Relaxed structures: WSTe

Sheets with different numbers of (0001) layers were taken from layered WSTe, stacked as in the bulk. Indices refer to the conventional cell of the ordered crystal (R3m). Each sheet stands free in vacuum, and its atoms and in-plane lattice relaxed.

A sheet of WSTe (R3m), 2 layers, relaxed in PBE+D3(BJ) (GPAW):
6
Lattice="3.3218 0 0 -1.6609 2.8768 0 0 0 22.7707" pbc="T T F"
Te 0 1.918 6.474
W 1.661 0.959 8.389
S 0 1.918 9.878
Te 0 0 12.896
W 0 1.918 14.811
S 0 0 16.303

A sheet of WSTe (R3m), 3 layers, relaxed in PBE+D3(BJ) (GPAW):
9
Lattice="3.3219 0 0 -1.6609 2.8768 0 0 0 29.136" pbc="T T F"
Te 0 1.918 6.448
W 1.661 0.959 8.368
S 0 1.918 9.855
Te 0 0 12.872
W 0 1.918 14.79
S 0 0 16.275
Te 1.661 0.959 19.281
W 0 0 21.199
S 1.661 0.959 22.684
